Relaxed structures: MoGa3

In MoGa3, one Ga atom in 24 (3-fold site) was replaced by Li, Al or Zn. All runs used one cell of 32 atoms, in which the atoms and the lattice relaxed.

MoGa3 (P42/mnm), relaxed in r2SCAN+D3(BJ)-ATM:
{"group": "P4_2/mnm", "cell": {"a": 6.467, "c": 7.339}, "sites": [["Ga", "4c", 0, 0.5, 0], ["Ga", "8j", 0.1695, 0.8305, 0.2492], ["Mo", "4f", 0.136, 0.136, 0]]}

MoGa3 (P42/mnm), relaxed in r2SCANh:
{"group": "P4_2/mnm", "cell": {"a": 6.471, "c": 7.357}, "sites": [["Ga", "4c", 0, 0.5, 0], ["Ga", "8j", 0.1696, 0.8304, 0.2489], ["Mo", "4f", 0.1358, 0.1358, 0]]}

MoGa3 (P42/mnm), relaxed in HSE06:
{"group": "P4_2/mnm", "cell": {"a": 6.488, "c": 7.361}, "sites": [["Ga", "4c", 0, 0.5, 0], ["Ga", "8j", 0.1698, 0.8302, 0.2487], ["Mo", "4f", 0.1351, 0.1351, 0]]}

Li substituting for Ga (3-fold site) in MoGa3 (P42/mnm), 1 in 24, relaxed in r2SCAN:
32
Lattice="-6.511 -6.511 -0.0221 6.4835 -6.4835 0 -0.0008 -6.4843 7.3114" pbc="T T T"
Mo 0.812 -12.155 0.044
Ga -0.111 -9.776 0.002
Mo -0.913 -7.396 0.021
Mo 5.592 -7.375 0.013
Ga -3.292 -6.594 0.002
Mo 0.855 -5.628 0.016
Li 2.63 -10.337 1.099
Ga -1.2 -11.925 1.829
Ga -5.442 -7.684 1.829
Ga 1.087 -7.65 1.827
Ga -1.167 -5.397 1.827
Ga -2.166 -8.65 1.865
Ga 2.121 -4.362 1.862
Ga 4.414 -8.553 1.968
Ga 3.137 -12.938 3.561
Ga 0.029 -9.83 3.561
Ga -0.034 -16.254 3.692
Ga -3.286 -13.001 3.692
Mo -2.399 -10.64 3.669
Mo 4.119 -10.605 3.692
Mo -4.157 -8.882 3.669
Mo 2.362 -8.848 3.692
Ga -2.185 -15.152 5.487
Ga 1.081 -14.107 5.528
Ga -1.14 -11.886 5.528
Ga 5.398 -11.874 5.494
Ga -4.395 -10.879 5.5
Ga 2.098 -10.869 5.459
Ga -2.143 -8.626 5.461
Ga 1.093 -7.569 5.494
Ga 3.217 -12.979 7.3
Ga -0.012 -9.75 7.3

Li substituting for Ga (3-fold site) in MoGa3 (P42/mnm), 1 in 24, relaxed in PBEsol:
32
Lattice="-6.4915 -6.4915 -0.0296 6.4559 -6.4559 0 -0.0007 -6.4565 7.2452" pbc="T T T"
Mo 0.791 -12.121 0.026
Ga -0.113 -9.745 -0.009
Mo -0.909 -7.364 0.015
Mo 5.569 -7.342 0
Ga -3.29 -6.569 -0.009
Mo 0.845 -5.611 0.019
Li 2.562 -10.35 1.151
Ga -1.184 -11.875 1.805
Ga -2.16 -8.616 1.842
Ga -5.419 -7.64 1.805
Ga 1.088 -7.623 1.804
Ga -1.167 -5.368 1.804
Ga 4.39 -8.522 1.929
Ga 2.109 -4.347 1.852
Ga 3.117 -12.881 3.519
Ga 0.031 -9.795 3.519
Ga -0.043 -16.18 3.645
Ga -3.269 -12.954 3.645
Mo -2.395 -10.595 3.628
Mo -4.139 -8.851 3.628
Mo 4.092 -10.549 3.656
Mo 2.363 -8.82 3.656
Ga -2.176 -15.088 5.432
Ga 5.365 -11.82 5.439
Ga -4.385 -10.84 5.442
Ga 2.093 -10.818 5.423
Ga -2.136 -8.592 5.403
Ga 1.092 -7.547 5.439
Ga 1.076 -14.056 5.477
Ga -1.144 -11.835 5.477
Ga 3.202 -12.929 7.234
Ga -0.018 -9.709 7.234

Li substituting for Ga (3-fold site) in MoGa3 (P42/mnm), 1 in 24, relaxed in r2SCAN+D3(BJ)-ATM:
32
Lattice="-6.4882 -6.4882 -0.0141 6.4707 -6.4707 0 -0.0003 -6.471 7.2751" pbc="T T T"
Ga -0.1 -9.747 0.018
Mo -0.907 -7.378 0.027
Mo 5.586 -7.355 0.017
Ga -3.276 -6.571 0.018
Mo 0.857 -5.613 0.017
Mo 0.828 -12.113 0.067
Li 2.669 -10.272 1.041
Ga -1.192 -11.898 1.833
Ga -5.427 -7.662 1.833
Ga 1.084 -7.629 1.823
Ga -1.158 -5.387 1.823
Ga 2.119 -4.352 1.849
Ga -2.16 -8.63 1.86
Ga 4.418 -8.523 1.974
Ga 3.129 -12.91 3.541
Ga 0.031 -9.813 3.541
Ga -0.025 -16.221 3.685
Ga -3.279 -12.966 3.685
Mo -2.39 -10.614 3.66
Mo 4.109 -10.586 3.671
Mo -4.144 -8.86 3.66
Mo 2.355 -8.832 3.671
Ga 2.097 -10.845 5.434
Ga -2.135 -8.606 5.441
Ga -2.179 -15.12 5.473
Ga 1.082 -14.072 5.503
Ga -1.131 -11.86 5.503
Ga 5.389 -11.852 5.468
Ga -4.379 -10.849 5.484
Ga 1.09 -7.552 5.468
Ga 3.214 -12.951 7.262
Ga -0.009 -9.727 7.262

Li substituting for Ga (3-fold site) in MoGa3 (P42/mnm), 1 in 24, relaxed in r2SCANh:
32
Lattice="-6.4932 -6.4932 -0.0077 6.4782 -6.4782 0 -0.0027 -6.4809 7.2964" pbc="T T T"
Ga -0.1 -9.75 0.014
Mo -0.905 -7.383 0.031
Mo 5.599 -7.358 0.027
Ga -3.271 -6.579 0.014
Mo 0.86 -5.618 0.015
Mo 0.839 -12.118 0.08
Li 2.678 -10.278 1.053
Ga -1.212 -11.916 1.84
Ga -5.438 -7.69 1.84
Ga 1.083 -7.627 1.834
Ga -1.149 -5.396 1.834
Ga -2.159 -8.638 1.871
Ga 2.122 -4.356 1.853
Ga 4.418 -8.539 1.981
Ga 3.137 -12.927 3.555
Ga 0.029 -9.82 3.555
Ga -0.022 -16.245 3.706
Ga -3.288 -12.978 3.706
Mo -2.393 -10.625 3.674
Mo 4.117 -10.603 3.684
Mo -4.147 -8.871 3.674
Mo 2.354 -8.839 3.684
Ga 2.102 -10.854 5.45
Ga -2.18 -15.136 5.487
Ga 1.083 -14.084 5.522
Ga -1.128 -11.873 5.522
Ga 5.393 -11.877 5.487
Ga -4.38 -10.858 5.504
Ga -2.14 -8.618 5.465
Ga 1.08 -7.563 5.487
Ga 3.216 -12.968 7.284
Ga -0.012 -9.74 7.284

Li substituting for Ga (3-fold site) in MoGa3 (P42/mnm), 1 in 24, relaxed in HSE06:
32
Lattice="-6.5085 -6.5085 -0.0081 6.4955 -6.4955 0 -0.0015 -6.497 7.2992" pbc="T T T"
Ga -0.094 -9.769 0.012
Mo -0.9 -7.395 0.028
Mo 5.622 -7.369 0.024
Ga -3.274 -6.589 0.012
Mo 0.86 -5.636 0.013
Mo 0.843 -12.148 0.088
Li 2.66 -10.331 1.099
Ga -1.22 -11.944 1.835
Ga -5.448 -7.716 1.835
Ga 1.089 -7.639 1.834
Ga -1.143 -5.406 1.834
Ga -2.161 -8.656 1.872
Ga 2.128 -4.368 1.854
Ga 4.427 -8.564 1.973
Ga 3.144 -12.957 3.552
Ga 0.034 -9.847 3.552
Ga -0.017 -16.291 3.71
Ga -3.3 -13.008 3.71
Mo -2.402 -10.647 3.674
Mo 4.126 -10.625 3.683
Mo -4.151 -8.897 3.674
Mo 2.366 -8.865 3.683
Ga -2.178 -15.169 5.482
Ga 1.089 -14.12 5.522
Ga -1.129 -11.902 5.522
Ga 5.401 -11.916 5.487
Ga -4.379 -10.875 5.518
Ga 2.115 -10.876 5.455
Ga -2.139 -8.635 5.459
Ga 1.075 -7.59 5.487
Ga 3.226 -13.005 7.285
Ga -0.014 -9.765 7.285

Al substituting for Ga (3-fold site) in MoGa3 (P42/mnm), 1 in 24, relaxed in r2SCAN:
32
Lattice="-6.4822 -6.4822 -0.0071 6.4833 -6.4833 0 0.0046 -6.4787 7.3708" pbc="T T T"
Ga 0.014 -9.725 0.011
Ga -3.242 -6.47 0.011
Ga 3.241 -6.482 0.001
Mo -5.608 -5.608 -0.005
Mo 0.88 -5.603 0.001
Ga 0.001 -3.242 0.001
Ga -1.075 -11.858 1.836
Ga -2.139 -8.623 1.845
Ga 4.331 -8.636 1.834
Ga -5.374 -7.559 1.836
Ga 1.104 -7.587 1.831
Ga -1.104 -5.379 1.831
Al 2.152 -10.815 1.852
Ga 2.142 -4.341 1.852
Ga 3.235 -12.958 3.675
Mo -2.357 -10.602 3.681
Mo 4.125 -10.602 3.685
Ga 0.009 -9.732 3.675
Mo -4.119 -8.84 3.681
Mo 2.365 -8.842 3.685
Ga 3.248 -6.48 3.673
Ga 0.004 -3.235 3.673
Ga -2.13 -15.097 5.515
Ga 1.102 -14.068 5.532
Ga -1.101 -11.865 5.532
Ga 5.375 -11.865 5.539
Ga -4.342 -10.826 5.512
Ga 2.138 -10.829 5.513
Ga -2.135 -8.618 5.509
Ga 1.101 -7.591 5.539
Mo -0.877 -13.844 7.365
Mo -0.881 -7.365 7.364

Al substituting for Ga (3-fold site) in MoGa3 (P42/mnm), 1 in 24, relaxed in PBEsol:
32
Lattice="-6.4692 -6.4692 -0.0068 6.4648 -6.4648 0 0.0017 -6.4631 7.2911" pbc="T T T"
Ga 0.006 -9.702 0.008
Mo -0.877 -7.341 -0.005
Ga -3.237 -6.458 0.008
Ga 3.231 -6.465 0.002
Mo 0.87 -5.595 0.001
Ga 0 -3.234 0.002
Ga -1.086 -11.828 1.813
Al 2.142 -10.787 1.825
Ga -2.136 -8.601 1.824
Ga 4.319 -8.611 1.814
Ga -5.363 -7.55 1.813
Ga 1.103 -7.573 1.808
Ga -1.108 -5.362 1.808
Ga 2.134 -4.331 1.83
Ga 3.223 -12.925 3.636
Mo -2.36 -10.572 3.641
Mo 4.106 -10.569 3.646
Ga 0.004 -9.707 3.636
Mo -4.108 -8.825 3.641
Mo 2.36 -8.823 3.646
Ga 3.237 -6.462 3.635
Ga 0.002 -3.228 3.635
Ga -2.131 -15.061 5.457
Ga 1.099 -14.037 5.476
Ga -1.107 -11.831 5.476
Ga 5.354 -11.828 5.482
Ga -4.337 -10.802 5.455
Ga 2.126 -10.803 5.455
Ga -2.132 -8.597 5.452
Ga 1.101 -7.576 5.482
Mo -5.602 -12.067 7.283
Mo -0.876 -7.341 7.286

Al substituting for Ga (3-fold site) in MoGa3 (P42/mnm), 1 in 24, relaxed in r2SCAN+D3(BJ)-ATM:
32
Lattice="-6.4671 -6.4671 -0.0068 6.464 -6.464 0 0.0023 -6.4617 7.3375" pbc="T T T"
Ga 0.01 -9.7 0.011
Ga -3.236 -6.454 0.011
Ga 3.231 -6.464 0.001
Mo -5.594 -5.594 -0.005
Mo 0.877 -5.587 0.001
Ga 0 -3.233 0.001
Ga -1.077 -11.828 1.828
Al 2.147 -10.781 1.837
Ga -2.14 -8.604 1.833
Ga 4.313 -8.615 1.821
Ga 1.098 -7.567 1.822
Ga -5.364 -7.541 1.828
Ga -1.103 -5.366 1.822
Ga 2.139 -4.325 1.839
Ga 3.221 -12.922 3.658
Mo -2.353 -10.576 3.665
Mo 4.112 -10.573 3.668
Ga 0.006 -9.707 3.658
Mo -4.112 -8.817 3.665
Mo 2.355 -8.816 3.668
Ga 3.237 -6.461 3.657
Ga 0.003 -3.227 3.657
Ga -2.134 -15.062 5.495
Ga 1.094 -14.03 5.508
Ga -1.102 -11.834 5.508
Ga 5.357 -11.833 5.515
Ga -4.33 -10.794 5.493
Ga 2.132 -10.796 5.492
Ga -2.135 -8.599 5.488
Ga 1.095 -7.571 5.515
Mo -0.881 -13.809 7.332
Mo -0.882 -7.346 7.331

Al substituting for Ga (3-fold site) in MoGa3 (P42/mnm), 1 in 24, relaxed in r2SCANh:
32
Lattice="-6.471 -6.471 -0.0064 6.4696 -6.4696 0 0.0029 -6.4667 7.3557" pbc="T T T"
Mo 0.872 -12.068 -0.004
Ga 0.01 -9.707 0.01
Ga -3.237 -6.46 0.01
Ga 3.234 -6.469 0.001
Mo 0.877 -5.592 0
Ga 0 -3.236 0.001
Ga -1.077 -11.836 1.83
Al 2.149 -10.79 1.846
Ga -2.139 -8.609 1.841
Ga 4.319 -8.62 1.831
Ga 1.1 -7.572 1.825
Ga -5.366 -7.547 1.83
Ga -1.103 -5.369 1.825
Ga 2.14 -4.33 1.847
Ga 3.226 -12.933 3.668
Mo -2.355 -10.583 3.674
Mo 4.115 -10.581 3.677
Ga 0.006 -9.713 3.668
Mo -4.113 -8.824 3.674
Mo 2.358 -8.825 3.677
Ga 3.24 -6.467 3.667
Ga 0.003 -3.23 3.667
Ga -2.133 -15.072 5.506
Ga 1.097 -14.04 5.523
Ga -1.101 -11.843 5.523
Ga 5.363 -11.842 5.529
Ga -4.333 -10.802 5.505
Ga 2.134 -10.805 5.503
Ga -2.136 -8.605 5.5
Ga 1.097 -7.576 5.529
Mo -0.881 -7.35 7.349
Mo -0.879 -13.818 7.351

Al substituting for Ga (3-fold site) in MoGa3 (P42/mnm), 1 in 24, relaxed in HSE06:
32
Lattice="-6.4865 -6.4865 -0.0038 6.4855 -6.4855 0 0.0017 -6.4839 7.3617" pbc="T T T"
Mo 0.871 -12.1 0
Ga 0.01 -9.73 0.011
Mo -0.879 -7.364 -0.003
Ga -3.244 -6.475 0.011
Ga 3.242 -6.485 0.002
Mo 0.875 -5.611 0.001
Ga 0.001 -3.243 0.002
Ga -1.083 -11.864 1.832
Ga -2.143 -8.629 1.847
Ga 4.331 -8.64 1.835
Ga -5.378 -7.569 1.832
Ga 1.104 -7.593 1.825
Ga -1.107 -5.382 1.825
Al 2.152 -10.819 1.851
Ga 2.143 -4.343 1.85
Ga 3.234 -12.966 3.673
Mo -2.366 -10.605 3.679
Mo 4.118 -10.604 3.679
Ga 0.005 -9.737 3.673
Mo -4.119 -8.851 3.679
Mo 2.367 -8.853 3.679
Ga 3.246 -6.484 3.67
Ga 0.002 -3.239 3.67
Ga -2.139 -15.11 5.511
Ga 1.101 -14.076 5.531
Ga -1.105 -11.87 5.531
Ga 5.376 -11.87 5.536
Ga -4.344 -10.83 5.51
Ga 2.138 -10.833 5.507
Ga -2.14 -8.625 5.505
Ga 1.101 -7.596 5.536
Mo -0.878 -7.363 7.357

Zn substituting for Ga (3-fold site) in MoGa3 (P42/mnm), 1 in 24, relaxed in r2SCAN:
32
Lattice="-6.489 -6.489 -0.0308 6.4612 -6.4612 0 0.0034 -6.4578 7.373" pbc="T T T"
Ga -0.005 -9.726 -0.005
Mo -0.892 -7.353 -0.007
Ga -3.265 -6.466 -0.005
Ga 3.222 -6.462 -0.006
Mo 0.865 -5.597 0.008
Ga -0.001 -3.239 -0.006
Ga -1.09 -11.838 1.808
Zn 2.125 -10.797 1.796
Ga -2.149 -8.61 1.838
Ga 4.301 -8.621 1.825
Ga -5.376 -7.551 1.808
Ga 1.097 -7.598 1.83
Ga -1.137 -5.365 1.83
Ga 2.125 -4.337 1.872
Ga -0.036 -16.142 3.653
Ga -3.22 -12.958 3.653
Ga 3.183 -12.905 3.651
Mo -2.366 -10.59 3.663
Mo 4.105 -10.557 3.696
Ga 0.018 -9.74 3.651
Mo -4.128 -8.827 3.663
Mo 2.365 -8.817 3.696
Ga -2.158 -15.081 5.514
Ga 1.082 -14.044 5.535
Ga -1.122 -11.84 5.535
Ga 5.37 -11.793 5.528
Ga -4.366 -10.827 5.485
Ga 2.116 -10.806 5.515
Ga -2.136 -8.598 5.487
Ga 1.13 -7.552 5.528
Mo -5.647 -12.108 7.306
Mo -0.896 -7.357 7.353

Zn substituting for Ga (3-fold site) in MoGa3 (P42/mnm), 1 in 24, relaxed in PBEsol:
32
Lattice="-6.4721 -6.4721 -0.0268 6.4405 -6.4405 0 -0.0006 -6.4411 7.296" pbc="T T T"
Ga -0.007 -9.696 -0.003
Mo -0.886 -7.327 -0.001
Ga -3.255 -6.447 -0.003
Ga 3.212 -6.44 -0.005
Mo 0.857 -5.584 0.009
Ga 0 -3.228 -0.005
Ga -1.096 -11.808 1.792
Zn 2.107 -10.774 1.786
Ga -2.142 -8.583 1.825
Ga 4.282 -8.599 1.792
Ga 1.094 -7.577 1.811
Ga -5.367 -7.536 1.792
Ga -1.137 -5.346 1.811
Ga 2.115 -4.326 1.855
Ga -0.044 -16.09 3.62
Ga -3.209 -12.925 3.62
Ga 3.164 -12.865 3.61
Mo -2.367 -10.556 3.628
Ga 0.016 -9.718 3.61
Mo -4.116 -8.807 3.628
Mo 4.082 -10.52 3.657
Mo 2.361 -8.799 3.657
Ga -4.361 -10.801 5.427
Ga -2.132 -8.573 5.433
Ga -2.156 -15.037 5.465
Ga 1.079 -14.002 5.481
Ga -1.121 -11.802 5.481
Ga 5.339 -11.763 5.47
Ga 2.107 -10.774 5.465
Ga 1.118 -7.542 5.47
Mo -5.636 -12.077 7.232
Mo -0.888 -7.329 7.278

Zn substituting for Ga (3-fold site) in MoGa3 (P42/mnm), 1 in 24, relaxed in r2SCAN+D3(BJ)-ATM:
32
Lattice="-6.4734 -6.4734 -0.0295 6.4432 -6.4432 0 0.0015 -6.4417 7.3379" pbc="T T T"
Ga -0.007 -9.7 -0.004
Mo -0.891 -7.335 -0.004
Ga -3.257 -6.45 -0.004
Ga 3.213 -6.445 -0.005
Mo 0.863 -5.58 0.008
Ga -0.001 -3.23 -0.005
Ga -1.089 -11.81 1.801
Zn 2.119 -10.767 1.784
Ga -2.147 -8.59 1.828
Ga 4.283 -8.603 1.808
Ga 1.091 -7.576 1.823
Ga -5.367 -7.532 1.801
Ga -1.133 -5.352 1.823
Ga 2.121 -4.323 1.861
Ga -0.04 -16.099 3.64
Ga -3.213 -12.926 3.64
Ga 3.17 -12.87 3.631
Mo -2.361 -10.564 3.647
Ga 0.017 -9.717 3.631
Mo -4.12 -8.804 3.647
Mo 4.092 -10.529 3.679
Mo 2.357 -8.794 3.679
Ga -2.158 -15.044 5.493
Ga 1.077 -14.005 5.509
Ga -1.118 -11.809 5.509
Ga 5.35 -11.767 5.501
Ga -4.355 -10.798 5.462
Ga 2.111 -10.776 5.491
Ga -2.135 -8.578 5.465
Ga 1.12 -7.536 5.501
Mo -5.633 -12.076 7.272
Mo -0.895 -7.338 7.319
